Relaxed structures: MgZn2Te3

In MgZn2Te3, one Te atom in 18 (site 3 of 3) was replaced by Se, Br or I. All runs used one cell of 36 atoms, in which the atoms and the lattice relaxed.

MgZn2Te3 (Cc), relaxed in r2SCAN:
{"group": "Cc", "cell": {"a": 7.63, "b": 13.248, "c": 7.612, "beta": 109.28}, "sites": [["Mg", "4a", 0, 0.0854, 0.9994], ["Te", "4a", 0.1125, 0.418, 0.3698], ["Te", "4a", 0.1297, 0.2575, 0.8708], ["Te", "4a", 0.1317, 0.0903, 0.3851], ["Zn", "4a", 0.4988, 0.083, 0.4997], ["Zn", "4a", 0.4996, 0.2466, 0.9999]]}

MgZn2Te3 (Cc), relaxed in r2SCAN+D3(BJ):
{"group": "Cc", "cell": {"a": 7.583, "b": 13.169, "c": 7.565, "beta": 109.27}, "sites": [["Mg", "4a", 0.5, 0.4146, 0.4993], ["Te", "4a", 0.1127, 0.418, 0.3699], ["Te", "4a", 0.1296, 0.2575, 0.8709], ["Te", "4a", 0.1316, 0.0903, 0.385], ["Zn", "4a", 0.4989, 0.083, 0.4998], ["Zn", "4a", 0.4995, 0.2465, 0]]}

MgZn2Te3 (Cc), relaxed in PBE0:
{"group": "Cc", "cell": {"a": 7.649, "b": 13.276, "c": 7.634, "beta": 109.32}, "sites": [["Mg", "4a", 0.4999, 0.4147, 0.4995], ["Te", "4a", 0.1134, 0.4178, 0.3702], ["Te", "4a", 0.1293, 0.2569, 0.8711], ["Te", "4a", 0.1312, 0.0897, 0.3843], ["Zn", "4a", 0.4989, 0.0831, 0.4997], ["Zn", "4a", 0.4996, 0.2469, 0.9999]]}

Se substituting for Te (site 3 of 3) in MgZn2Te3 (Cc), 1 in 18, relaxed in r2SCAN:
36
Lattice="1.2954 -6.5952 7.1525 1.2979 6.596 7.1528 -10.1053 -0.0018 7.1457" pbc="T T T"
Mg -1.256 -1.128 3.561
Te -2.543 1.191 4.398
Zn -2.507 -3.341 7.155
Zn -6.342 -0.988 7.202
Mg -2.497 1.129 7.17
Te 0.034 5.426 7.947
Te -3.814 -1.179 7.991
Te 0.007 -3.219 8.051
Se -7.47 1.082 8.078
Te 0.131 1.085 8.094
Te -3.833 3.389 8.09
Zn -7.55 1.095 10.585
Zn -3.757 -5.503 10.73
Zn -7.561 -3.26 10.72
Zn 0.049 -3.253 10.709
Zn -3.763 3.35 10.75
Mg -3.769 -1.143 10.756
Zn 0.065 1.096 10.754
Te -5.076 1.188 11.515
Te -8.732 -1.064 11.613
Te -8.858 3.179 11.607
Te -5.082 -3.419 11.687
Te -1.139 -1.087 11.656
Te -1.268 3.205 11.653
Te -4.954 5.529 11.691
Zn -8.799 -1.092 14.279
Zn -1.201 -1.093 14.306
Mg -5.034 1.123 14.285
Zn -8.797 3.25 14.279
Mg -8.638 -5.47 14.365
Zn -5.052 -3.452 14.355
Te -6.297 -1.228 15.113
Te -2.408 1.083 15.229
Te -6.312 3.428 15.217
Mg -6.269 -1.121 17.875
Te -7.535 1.192 18.741

Se substituting for Te (site 3 of 3) in MgZn2Te3 (Cc), 1 in 18, relaxed in PBEsol:
36
Lattice="1.2911 -6.5558 7.1015 1.2942 6.5567 7.1018 -10.0334 -0.0023 7.0874" pbc="T T T"
Mg -1.246 -1.123 3.535
Te -2.527 1.195 4.358
Zn -2.486 -3.326 7.101
Zn -6.292 -0.982 7.145
Mg -2.473 1.124 7.121
Te -3.785 -1.183 7.924
Te 0.035 5.384 7.879
Te 0.006 -3.191 7.992
Se -7.401 1.072 8.019
Te 0.147 1.077 8.039
Te -3.807 3.38 8.032
Zn -7.493 1.088 10.503
Zn -3.726 -5.471 10.648
Zn -7.504 -3.237 10.636
Zn 0.056 -3.229 10.628
Mg -3.738 -1.139 10.681
Zn 0.07 1.089 10.676
Zn -3.731 3.336 10.67
Te -5.038 1.192 11.421
Te -8.658 -1.054 11.526
Te -8.797 3.149 11.518
Te -5.048 -3.411 11.601
Te -1.116 -1.079 11.573
Te -1.259 3.176 11.57
Te -4.906 5.499 11.607
Zn -5.005 -3.438 14.247
Zn -8.732 -1.087 14.168
Zn -1.186 -1.087 14.2
Mg -4.994 1.117 14.182
Zn -8.727 3.226 14.167
Mg -8.569 -5.436 14.261
Te -6.249 -1.234 14.992
Te -2.375 1.073 15.119
Te -6.264 3.419 15.104
Mg -6.218 -1.114 17.745
Te -7.479 1.197 18.597

Se substituting for Te (site 3 of 3) in MgZn2Te3 (Cc), 1 in 18, relaxed in PBE0:
36
Lattice="1.2964 -6.6093 7.1713 1.2988 6.61 7.1715 -10.1334 -0.0017 7.1681" pbc="T T T"
Mg -1.258 -1.128 3.571
Te -2.549 1.186 4.417
Zn -2.515 -3.344 7.175
Zn -6.362 -0.991 7.223
Mg -2.506 1.129 7.19
Te -3.825 -1.174 8.018
Te 0.033 5.444 7.975
Te 0.009 -3.233 8.071
Se -7.5 1.086 8.099
Te 0.122 1.089 8.112
Te -3.843 3.389 8.11
Zn -7.573 1.098 10.616
Zn 0.046 -3.265 10.738
Zn -3.77 -5.514 10.76
Zn -7.583 -3.271 10.751
Mg -3.78 -1.143 10.785
Zn 0.061 1.099 10.782
Zn -3.776 3.353 10.779
Te -8.763 -1.068 11.646
Te -5.089 1.183 11.553
Te -8.88 3.193 11.639
Te -5.095 -3.418 11.717
Te -1.151 -1.091 11.686
Te -1.271 3.219 11.683
Te -4.976 5.539 11.721
Zn -8.826 -1.095 14.321
Zn -1.209 -1.097 14.345
Mg -5.049 1.124 14.325
Zn -8.825 3.26 14.32
Mg -8.67 -5.483 14.404
Zn -5.071 -3.455 14.394
Te -6.315 -1.222 15.161
Te -2.424 1.086 15.268
Te -6.329 3.426 15.257
Mg -6.289 -1.121 17.924
Te -7.558 1.187 18.798

Se substituting for Te (site 3 of 3) in MgZn2Te3 (Cc), 1 in 18, relaxed in HSE06:
36
Lattice="1.297 -6.6143 7.1775 1.2994 6.615 7.1777 -10.142 -0.0017 7.1752" pbc="T T T"
Mg -1.259 -1.129 3.574
Te -2.551 1.185 4.422
Zn -2.518 -3.346 7.181
Zn -6.368 -0.992 7.23
Mg -2.508 1.13 7.196
Te -3.828 -1.174 8.026
Te 0.033 5.449 7.983
Te 0.009 -3.237 8.078
Se -7.509 1.087 8.106
Te 0.12 1.09 8.119
Te -3.846 3.39 8.117
Zn -7.58 1.098 10.626
Zn 0.045 -3.268 10.748
Zn -3.774 -5.518 10.77
Zn -7.59 -3.274 10.761
Mg -3.783 -1.143 10.794
Zn 0.06 1.1 10.792
Zn -3.78 3.355 10.788
Te -5.094 1.183 11.565
Te -5.099 -3.419 11.727
Te -8.772 -1.069 11.656
Te -1.154 -1.093 11.696
Te -8.887 3.197 11.65
Te -1.272 3.223 11.693
Te -4.981 5.543 11.731
Zn -8.834 -1.096 14.334
Mg -5.054 1.125 14.338
Zn -8.833 3.263 14.334
Mg -8.678 -5.488 14.417
Zn -5.076 -3.457 14.407
Zn -1.211 -1.097 14.358
Te -6.321 -1.221 15.176
Te -2.428 1.088 15.281
Te -6.335 3.427 15.271
Mg -6.295 -1.122 17.94
Te -7.565 1.186 18.816

Br substituting for Te (site 3 of 3) in MgZn2Te3 (Cc), 1 in 18, relaxed in r2SCAN:
36
Lattice="1.2861 -6.6279 7.2093 1.2802 6.638 7.2198 -10.1603 0.0101 7.2366" pbc="T T T"
Mg -1.3 -1.134 3.614
Te -2.565 1.201 4.447
Zn -2.504 -3.369 7.222
Zn -6.302 -1.216 7.167
Zn 1.275 -1.104 7.221
Mg -2.527 1.135 7.216
Zn 1.262 3.291 7.231
Te -3.824 -1.193 8.044
Te -3.84 3.417 8.14
Te 0.015 5.481 8.061
Te 0.001 -3.238 8.164
Br -7.565 1.116 8.181
Te 0.101 1.094 8.167
Zn -3.777 -5.53 10.808
Zn -7.615 -3.262 10.835
Zn -0.002 -3.256 10.826
Mg -3.804 -1.125 10.819
Zn 0.034 1.114 10.84
Zn -3.794 3.37 10.813
Zn -7.664 1.123 10.991
Te -5.113 1.204 11.634
Te -5.115 -3.415 11.732
Te -8.831 -1.099 11.791
Te -1.178 -1.07 11.767
Te -1.307 3.217 11.771
Te -8.954 3.266 11.8
Te -4.99 5.549 11.756
Zn -5.012 -3.238 14.368
Zn -1.22 -1.079 14.43
Mg -5.071 1.145 14.422
Mg -8.772 -5.474 14.499
Te -6.367 -1.174 15.279
Te -2.444 1.096 15.368
Te -6.394 3.408 15.387
Mg -6.337 -1.101 18.055
Te -7.608 1.22 18.935

Br substituting for Te (site 3 of 3) in MgZn2Te3 (Cc), 1 in 18, relaxed in PBEsol:
36
Lattice="1.2816 -6.5937 7.1396 1.2788 6.6027 7.1483 -10.0938 0.0068 7.1581" pbc="T T T"
Mg -1.296 -1.129 3.58
Te -2.55 1.209 4.392
Zn -2.49 -3.36 7.149
Zn -6.262 -1.202 7.104
Zn 1.27 -1.096 7.143
Mg -2.505 1.129 7.152
Zn 1.26 3.264 7.153
Te -3.794 -1.202 7.959
Te 0.02 5.439 7.965
Te -0.004 -3.211 8.072
Br -7.465 1.092 8.102
Te 0.118 1.084 8.089
Te -3.811 3.411 8.062
Zn -3.75 -5.504 10.702
Zn -7.563 -3.245 10.725
Zn 0 -3.232 10.713
Mg -3.776 -1.127 10.725
Zn 0.041 1.107 10.736
Zn -3.765 3.358 10.71
Zn -7.606 1.114 10.863
Te -5.076 1.208 11.504
Te -5.085 -3.414 11.619
Te -1.155 -1.061 11.65
Te -4.946 5.524 11.639
Te -8.764 -1.092 11.659
Te -8.9 3.234 11.665
Te -1.298 3.189 11.653
Zn -4.976 -3.243 14.236
Zn -1.204 -1.073 14.287
Mg -5.035 1.135 14.28
Mg -8.696 -5.45 14.365
Te -6.326 -1.185 15.114
Te -2.414 1.085 15.214
Te -6.353 3.399 15.228
Mg -6.291 -1.097 17.879
Te -7.554 1.224 18.739

Br substituting for Te (site 3 of 3) in MgZn2Te3 (Cc), 1 in 18, relaxed in HSE06:
36
Lattice="1.2853 -6.6598 7.2393 1.2822 6.6663 7.2459 -10.2026 0.006 7.2714" pbc="T T T"
Mg -1.301 -1.138 3.628
Te -2.571 1.196 4.47
Zn -6.333 -1.227 7.2
Mg -2.541 1.138 7.243
Zn -2.52 -3.377 7.251
Zn 1.267 -1.109 7.252
Zn 1.26 3.304 7.256
Te -3.839 -1.186 8.082
Te 0.014 5.507 8.098
Te -0.001 -3.265 8.193
Br -7.619 1.118 8.223
Te 0.085 1.099 8.199
Te -3.855 3.418 8.173
Zn -3.796 -5.555 10.849
Zn -7.648 -3.292 10.884
Zn -0.009 -3.281 10.867
Mg -3.82 -1.134 10.861
Zn 0.026 1.114 10.885
Zn -3.811 3.38 10.856
Zn -7.689 1.12 11.048
Te -5.124 1.198 11.692
Te -5.133 -3.425 11.782
Te -8.873 -1.113 11.84
Te -1.193 -1.084 11.811
Te -1.309 3.24 11.813
Te -8.986 3.282 11.844
Te -5.017 5.574 11.796
Zn -5.048 -3.25 14.435
Zn -1.235 -1.092 14.491
Mg -5.098 1.143 14.486
Mg -8.83 -5.512 14.56
Te -6.404 -1.17 15.352
Te -2.465 1.1 15.422
Te -6.426 3.409 15.449
Mg -6.37 -1.11 18.132
Te -7.645 1.208 19.023

I substituting for Te (site 3 of 3) in MgZn2Te3 (Cc), 1 in 18, relaxed in r2SCAN:
36
Lattice="1.3512 -6.6248 7.2586 1.3506 6.6306 7.2642 -10.1598 0.0035 7.1878" pbc="T T T"
Mg -1.27 -1.132 3.615
Te -2.551 1.2 4.442
Zn -6.185 -1.35 7.105
Mg 1.288 -5.485 7.226
Zn -2.447 -3.376 7.229
Mg -2.472 1.143 7.216
Zn 1.336 -1.093 7.273
Zn 1.337 3.269 7.253
Te -3.76 -1.191 8.063
Te 0.055 5.443 8.097
Te 0.038 -3.213 8.208
I -7.532 1.089 8.167
Te 0.141 1.094 8.213
Te -3.776 3.414 8.184
Zn -3.696 -5.517 10.834
Zn -7.559 -3.262 10.815
Mg -3.726 -1.141 10.85
Zn 0.091 -3.255 10.874
Zn 0.103 1.105 10.884
Zn -3.69 3.377 10.853
Zn -7.575 1.107 11.129
Te -5.068 -3.418 11.747
Te -5.018 1.2 11.68
Te -8.802 -1.112 11.789
Te -1.104 -1.079 11.828
Te -1.214 3.218 11.828
Te -8.923 3.255 11.773
Te -4.932 5.552 11.768
Zn -4.823 -3.13 14.353
Zn -1.11 -1.086 14.496
Mg -4.958 1.138 14.475
Te -6.3 -1.17 15.304
Te -2.334 1.091 15.438
Te -6.324 3.397 15.404
Mg -6.217 -1.12 18.088
Te -7.524 1.204 18.91

I substituting for Te (site 3 of 3) in MgZn2Te3 (Cc), 1 in 18, relaxed in PBEsol:
36
Lattice="1.3238 -6.5857 7.1927 1.3223 6.5938 7.2005 -10.1111 0.0053 7.1535" pbc="T T T"
Mg -1.276 -1.126 3.596
Te -2.546 1.207 4.405
Zn -6.185 -1.306 7.076
Mg 1.256 -5.451 7.168
Zn -2.457 -3.36 7.176
Zn 1.312 -1.088 7.203
Mg -2.471 1.136 7.168
Zn 1.311 3.246 7.193
Te -3.756 -1.196 7.997
Te 0.033 5.399 8.025
Te 0.011 -3.181 8.14
I -7.475 1.079 8.123
Te 0.137 1.084 8.146
Te -3.775 3.404 8.121
Zn -7.538 -3.231 10.75
Zn -3.701 -5.485 10.75
Zn 0.06 -3.227 10.786
Mg -3.728 -1.132 10.773
Zn 0.078 1.104 10.792
Zn -3.705 3.363 10.772
Zn -7.559 1.107 11.009
Te -5.019 1.206 11.58
Te -5.063 -3.408 11.663
Te -8.763 -1.099 11.712
Te -1.111 -1.064 11.734
Te -8.898 3.232 11.7
Te -1.243 3.189 11.731
Te -4.918 5.525 11.682
Zn -4.854 -3.151 14.263
Zn -1.142 -1.078 14.376
Mg -4.967 1.136 14.363
Te -6.296 -1.173 15.182
Te -2.349 1.083 15.313
Te -6.323 3.389 15.298
Mg -6.223 -1.11 17.955
Te -7.52 1.215 18.764

I substituting for Te (site 3 of 3) in MgZn2Te3 (Cc), 1 in 18, relaxed in r2SCAN+D3(BJ):
36
Lattice="1.3496 -6.582 7.2125 1.3496 6.59 7.22 -10.0855 0.0041 7.131" pbc="T T T"
Mg -1.259 -1.122 3.59
Te -2.531 1.194 4.412
Zn -6.142 -1.327 7.062
Mg 1.295 -5.451 7.18
Zn -2.422 -3.355 7.182
Zn 1.337 -1.086 7.223
Mg -2.446 1.135 7.169
Zn 1.338 3.247 7.205
Te -3.727 -1.183 8.011
Te 0.066 5.409 8.046
I -7.465 1.079 8.109
Te -3.741 3.39 8.133
Te 0.049 -3.194 8.154
Te 0.148 1.086 8.16
Zn -7.5 -3.238 10.733
Zn -3.664 -5.48 10.76
Zn 0.102 -3.231 10.803
Mg -3.691 -1.133 10.78
Zn 0.113 1.101 10.815
Zn -3.653 3.362 10.785
Zn -7.512 1.104 11.031
Te -4.972 1.195 11.598
Te -5.028 -3.396 11.668
Te -8.734 -1.101 11.699
Te -8.853 3.237 11.684
Te -4.892 5.522 11.692
Te -1.087 -1.069 11.753
Te -1.193 3.201 11.754
Zn -4.775 -3.122 14.26
Zn -1.087 -1.078 14.404
Mg -4.91 1.131 14.375
Te -6.242 -1.164 15.197
Te -2.305 1.085 15.337
Te -6.268 3.376 15.298
Mg -6.157 -1.108 17.963
Te -7.455 1.199 18.781

I substituting for Te (site 3 of 3) in MgZn2Te3 (Cc), 1 in 18, relaxed in HSE06:
36
Lattice="1.3303 -6.6616 7.2841 1.319 6.6707 7.2947 -10.2253 0.0144 7.2644" pbc="T T T"
Mg -1.29 -1.135 3.644
Te -2.573 1.195 4.486
Zn -6.252 -1.325 7.167
Mg 1.25 -5.516 7.256
Zn -2.493 -3.375 7.268
Zn 1.303 -1.097 7.299
Mg -2.513 1.152 7.265
Zn 1.302 3.305 7.288
Te -3.806 -1.181 8.123
Te 0.011 -3.237 8.244
I -7.593 1.111 8.224
Te 0.11 1.107 8.244
Te -3.819 3.43 8.231
Te 0.017 5.487 8.151
Zn -3.751 -5.548 10.892
Zn -7.631 -3.286 10.9
Zn 0.045 -3.284 10.926
Mg -3.785 -1.136 10.914
Zn 0.056 1.112 10.932
Zn -3.759 3.385 10.917
Zn -7.656 1.12 11.205
Te -5.117 -3.425 11.815
Te -5.084 1.2 11.766
Te -4.997 5.58 11.835
Te -8.877 -1.117 11.875
Te -1.154 -1.089 11.878
Te -1.26 3.245 11.88
Te -8.994 3.288 11.867
Zn -4.905 -3.112 14.436
Zn -1.181 -1.082 14.562
Mg -5.043 1.158 14.569
Te -6.383 -1.151 15.415
Te -2.407 1.11 15.509
Te -6.404 3.425 15.504
Mg -6.314 -1.114 18.205
Te -7.624 1.209 19.045
